Relaxed structures: SnGeS2Se2

In a sheet of SnGeS2Se2, every Sn atom was replaced by Si or Pb. Each began in the structure of SnGeS2Se2, and the atoms and the in-plane lattice relaxed within its symmetry.

A sheet of SnGeS2Se2, relaxed in PBE+D3(BJ) (GPAW):
6
Lattice="6.2881 0 0 0 3.622 0 0 0 16.0412" pbc="T T F"
S 1.981 0 6.503
S 5.338 1.811 6.557
Sn 3.144 1.811 7.924
Ge 0.003 0 7.976
Se 4.269 0 9.538
Se 0.985 1.811 9.515

A sheet of SiGeS2Se2, relaxed in PBEsol (VASP):
6
Lattice="5.9798 0 0 0 3.3891 0 0 0 15.8632" pbc="T T F"
S 2.065 0 6.539
S 4.885 1.695 6.513
Si 2.99 1.695 7.847
Ge 5.961 0 7.863
Se 3.933 0 9.357
Se 1.095 1.695 9.366

A sheet of SiGeS2Se2, relaxed in PBE+D3(BJ) (CP2K):
6
Lattice="6.0008 0 0 0 3.4167 0 0 0 15.8632" pbc="T T F"
S 2.074 0 6.526
S 4.904 1.708 6.498
Si 3.004 1.708 7.842
Ge 5.984 0 7.869
Se 3.939 0 9.368
Se 1.098 1.708 9.383

A sheet of PbGeS2Se2, relaxed in PBEsol (VASP):
6
Lattice="6.5102 0 0 0 3.5706 0 0 0 16.0838" pbc="T T F"
S 1.896 0 6.481
S 5.581 1.785 6.562
Ge 0.001 0 7.929
Pb 3.222 1.785 7.976
Se 4.647 0 9.626
Se 0.928 1.785 9.565

A sheet of PbGeS2Se2, relaxed in PBE+D3(BJ) (GPAW):
6
Lattice="6.5229 0 0 0 3.6064 0 0 0 16.0838" pbc="T T F"
S 1.906 0 6.467
S 5.596 1.803 6.559
Ge 0.004 0 7.952
Pb 3.236 1.803 7.955
Se 4.619 0 9.634
Se 0.947 1.803 9.572

A sheet of PbGeS2Se2, held on the lattice of SnGeS2Se2, relaxed in PBEsol (VASP):
6
Lattice="6.254 0 0 0 3.6088 0 0 0 16.0412" pbc="T T F"
S 1.837 0 6.439
S 5.367 1.804 6.531
Ge 0.006 0 7.933
Pb 3.113 1.804 7.934
Se 4.412 0 9.617
Se 0.901 1.804 9.56

A sheet of PbGeS2Se2, held on the lattice of SnGeS2Se2, relaxed in PBE+D3(BJ) (CP2K):
6
Lattice="6.3232 0 0 0 3.6463 0 0 0 16.0412" pbc="T T F"
S 1.864 0 6.419
S 5.43 1.823 6.513
Ge 0.009 0 7.948
Pb 3.152 1.823 7.926
Se 4.43 0 9.633
Se 0.923 1.823 9.575
